Relaxed structures: Mg3Pb5S8

In Mg3Pb5S8, one Mg atom in 6 (site 1 of 2) was replaced by Be, Ga or Bi. All runs used one cell of 32 atoms, in which the atoms and the lattice relaxed.

Mg3Pb5S8 (started in Amm2), relaxed in LDA (SIESTA):
{"group": "Pm", "cell": {"a": 7.902, "b": 5.737, "c": 8.895, "beta": 116.37}, "sites": [["Mg", "1a", 0.5034, 0, 0.495], ["Mg", "1a", 0.9915, 0, 0.4949], ["Mg", "1b", 0.6298, 0.5, 0.2596], ["Pb", "1a", 0.256, 0, 0.0022], ["Pb", "1a", 0.7462, 0, 0.0022], ["Pb", "1b", 0.1273, 0.5, 0.2545], ["Pb", "1b", 0.3691, 0.5, 0.7382], ["Pb", "1b", 0.8767, 0.5, 0.7533], ["S", "1a", 0.1398, 0, 0.2795], ["S", "1a", 0.3561, 0, 0.7122], ["S", "1a", 0.6361, 0, 0.2723], ["S", "1a", 0.8584, 0, 0.7167], ["S", "1b", 0.288, 0.5, 0.0218], ["S", "1b", 0.5146, 0.5, 0.488], ["S", "1b", 0.7338, 0.5, 0.0218], ["S", "1b", 0.9733, 0.5, 0.4879]]}

Be substituting for Mg (site 1 of 2) in Mg3Pb5S8 (Amm2), 1 in 6, relaxed in r2SCAN (our DFT code):
32
Lattice="0 -4.0225 8.2322 5.8244 7.9497 -0.0476 -5.8244 7.9497 -0.0476" pbc="T T T"
Pb 0 9.732 0.041
S -2.924 5.757 0.132
S 2.924 5.757 0.132
S -2.938 10.157 0.126
S 2.938 10.157 0.126
Pb 0 2.105 0.179
S 0 4.176 2.041
Mg -2.821 3.978 2.058
Mg 2.821 3.978 2.058
Pb -2.908 7.988 2.098
Pb 2.908 7.988 2.098
S 0 11.72 2.11
S 0 -0.051 2.358
S 0 8.303 2.99
Be 0 10.291 3.624
Mg 0 13.673 3.748
S -2.507 2.164 3.91
S 2.507 2.164 3.91
S -3.141 5.765 3.924
S 3.141 5.765 3.924
Mg 0 1.95 4.126
Mg 0 6.063 4.201
S 0 11.363 5.404
S 0 4.053 5.676
Pb -2.917 3.909 5.956
Pb 2.917 3.909 5.956
S 0 0.07 6.125
Pb -2.903 7.917 6.112
Pb 2.903 7.917 6.112
S 0 7.563 6.338
Pb 0 9.838 7.978
Pb 0 1.957 8.156

Be substituting for Mg (site 1 of 2) in Mg3Pb5S8 (Amm2), 1 in 6, relaxed in PBEsol (our DFT code) (doubtful: it relaxed to a cell whose proportions differ from the given one's by over 8%):
32
Lattice="0 -3.9787 8.1188 5.7505 7.8538 -0.0515 -5.7505 7.8538 -0.0515" pbc="T T T"
Pb 0 2.024 0.109
S -2.872 5.701 0.114
S 2.872 5.701 0.114
Pb 0 9.626 0.055
S -2.892 10.035 0.096
S 2.892 10.035 0.096
Mg -2.79 3.926 2.035
Mg 2.79 3.926 2.035
S 0 4.044 2.035
Pb -2.84 7.894 2.043
Pb 2.84 7.894 2.043
S 0 11.66 2.095
S 0 -0.069 2.302
S 0 8.236 2.924
Be 0 10.209 3.592
Mg 0 13.591 3.831
S -2.528 2.127 3.887
S 2.528 2.127 3.887
S -2.97 5.711 3.885
S 2.97 5.711 3.885
Mg 0 1.964 3.979
Mg 0 5.927 4.11
S 0 11.311 5.36
S 0 3.93 5.675
S 0 -0.071 5.932
Pb -2.832 7.836 5.936
Pb 2.832 7.836 5.936
Pb -2.881 3.875 5.957
Pb 2.881 3.875 5.957
S 0 7.474 6.201
Pb 0 9.697 7.938
Pb 0 1.859 7.969

Ga substituting for Mg (site 1 of 2) in Mg3Pb5S8 (Amm2), 1 in 6, relaxed in r2SCAN (our DFT code):
32
Lattice="0 -4.0074 8.0764 5.8363 8.0206 0.003 -5.8363 8.0206 0.003" pbc="T T T"
Pb 0 10.11 0.008
Pb 0 6.018 0.099
Pb 0 13.984 0.073
S -2.921 5.798 0.203
S 2.921 5.798 0.203
S -2.923 10.263 0.194
S 2.923 10.263 0.194
Mg -2.792 4.018 2.092
S 0 4.021 2.144
Mg 2.792 4.018 2.092
Pb -2.918 8.034 2.068
Pb 2.918 8.034 2.068
S 0 12.004 2.217
S 0 -0.061 2.257
S 0 7.891 2.266
S -2.709 2.187 3.926
S 2.709 2.187 3.926
S -2.914 5.847 3.93
S 2.914 5.847 3.93
Mg 0 2.04 4.007
Mg 0 5.972 4.018
Ga 0 10.211 4.001
Mg 0 13.998 3.993
S 0 4.049 5.744
S 0 12.019 5.748
S 0 -0.095 5.762
S 0 7.946 5.854
Pb -2.877 4.016 5.996
Pb 2.877 4.016 5.996
Pb -2.931 8.037 6.01
Pb 2.931 8.037 6.01
Pb 0 -1.949 8.064

Ga substituting for Mg (site 1 of 2) in Mg3Pb5S8 (Amm2), 1 in 6, relaxed in PBEsol (our DFT code) (doubtful: it relaxed to a cell whose proportions differ from the given one's by over 8%):
32
Lattice="0 -3.9583 7.9879 5.773 7.93 0.0067 -5.773 7.93 0.0067" pbc="T T T"
Pb 0 9.987 0.013
Pb 0 5.935 0.059
Pb 0 13.815 0.067
S -2.889 5.741 0.184
S 2.889 5.741 0.184
S -2.887 10.132 0.184
S 2.887 10.132 0.184
Pb -2.89 7.943 2.043
Pb 2.89 7.943 2.043
Mg -2.812 3.971 2.076
Mg 2.812 3.971 2.076
S 0 -0.033 2.224
S 0 3.982 2.15
S 0 7.872 2.224
S 0 11.863 2.206
S -2.735 2.151 3.897
S 2.735 2.151 3.897
S -2.883 5.794 3.9
S 2.883 5.794 3.9
Mg 0 2.028 3.962
Mg 0 5.903 3.96
Ga 0 9.988 3.982
Mg 0 13.834 3.961
S 0 -0.047 5.7
S 0 4.002 5.726
S 0 7.926 5.733
S 0 11.899 5.734
Pb -2.902 7.946 5.924
Pb 2.902 7.946 5.924
Pb -2.869 3.97 5.98
Pb 2.869 3.97 5.98
Pb 0 -1.946 7.981

Bi substituting for Mg (site 1 of 2) in Mg3Pb5S8 (Amm2), 1 in 6, relaxed in r2SCAN (our DFT code):
32
Lattice="0 -4.0208 8.1408 5.8585 8.0503 0.0043 -5.8585 8.0503 0.0043" pbc="T T T"
Pb 0 2.079 0.04
Pb 0 5.969 0.044
Pb 0 14.097 0.098
S -2.927 5.817 0.196
S 2.927 5.817 0.196
S -2.934 10.295 0.208
S 2.934 10.295 0.208
Mg -2.805 4.053 2.101
Mg 2.805 4.053 2.101
Pb -2.935 8.023 2.063
Pb 2.935 8.023 2.063
S 0 -0.007 2.244
S 0 7.871 2.234
S 0 12.178 2.175
S 0 4.008 2.254
S -2.856 2.209 3.946
S 2.856 2.209 3.946
Mg 0 2.05 4.047
S -2.906 5.868 3.961
Mg 0 5.943 4.045
S 2.906 5.868 3.961
Bi 0 10.125 4.043
Mg 0 14.102 4.026
S 0 -0.005 5.73
S 0 4.014 5.835
S 0 7.886 5.89
S 0 12.236 5.866
Pb -2.892 4.057 6.056
Pb 2.892 4.057 6.056
Pb -2.96 8.033 6.098
Pb 2.96 8.033 6.098
Pb 0 6.081 8.14

Bi substituting for Mg (site 1 of 2) in Mg3Pb5S8 (Amm2), 1 in 6, relaxed in PBEsol (our DFT code) (doubtful: it relaxed to a cell whose proportions differ from the given one's by over 8%):
32
Lattice="0 -3.9834 8.0514 5.7975 7.9734 0.0033 -5.7975 7.9734 0.0033" pbc="T T T"
Pb 0 2.066 0.039
Pb 0 5.9 0.013
Pb 0 9.979 0.011
Pb 0 13.968 0.055
S -2.899 5.774 0.165
S 2.899 5.774 0.165
S -2.9 10.183 0.192
S 2.9 10.183 0.192
Pb -2.912 7.947 2.038
Pb 2.912 7.947 2.038
Mg -2.813 4.016 2.073
Mg 2.813 4.016 2.073
S 0 12.06 2.139
S 0 0.009 2.213
S 0 3.98 2.238
S 0 7.821 2.191
S -2.849 2.176 3.914
S 2.849 2.176 3.914
S -2.897 5.817 3.924
S 2.897 5.817 3.924
Mg 0 2.033 3.996
Mg 0 5.89 4.003
Bi 0 10.01 3.996
Mg 0 13.961 3.978
S 0 0.005 5.684
S 0 3.971 5.8
S 0 7.824 5.827
S 0 12.112 5.847
Pb -2.871 4.016 6.037
Pb 2.871 4.016 6.037
Pb -2.926 7.952 6.001
Pb 2.926 7.952 6.001

Bi substituting for Mg (site 1 of 2) in Mg3Pb5S8 (Amm2), 1 in 6, relaxed in LDA (SIESTA):
32
Lattice="0 -3.9767 8.0163 5.7696 7.9589 0.0027 -5.7696 7.9589 0.0027" pbc="T T T"
Pb 0 2.072 0.043
Pb 0 9.944 0.017
Pb 0 13.946 0.024
S -2.888 5.763 0.155
S 2.888 5.763 0.155
S -2.883 10.168 0.187
S 2.883 10.168 0.187
Pb -2.901 7.936 2.031
Pb 2.901 7.936 2.031
Mg -2.825 4.009 2.063
Mg 2.825 4.009 2.063
S 0 12.044 2.125
S 0 0.01 2.202
S 0 3.983 2.233
S 0 7.796 2.179
S -2.799 2.176 3.899
S 2.799 2.176 3.899
S -2.9 5.802 3.908
S 2.9 5.802 3.908
Mg 0 2.03 3.975
Mg 0 5.88 3.987
Bi 0 9.985 3.978
Mg 0 13.93 3.958
S 0 0.003 5.657
S 0 3.969 5.785
S 0 7.797 5.804
S 0 12.096 5.841
Pb -2.91 7.94 5.946
Pb 2.91 7.94 5.946
Pb -2.86 4.007 6.05
Pb 2.86 4.007 6.05
Pb 0 1.901 8.014
